Relaxed structures: ZnRuP2

In ZnRuP2, every Zn atom was replaced by Mg or Cd. Each began in the structure of ZnRuP2, and the atoms and the lattice relaxed within its symmetry.

CdRuP2 (R3m), held on the lattice of ZnRuP2, relaxed in PBEsol (VASP):
{"group": "R3m", "cell": {"a": 3.721, "c": 18.416}, "sites": [["Cd", "3a", 0, 0, 0.4909], ["P", "3a", 0, 0, 0.3592], ["P", "3a", 0, 0, 0.8909], ["Ru", "3a", 0, 0, 0.009]]}
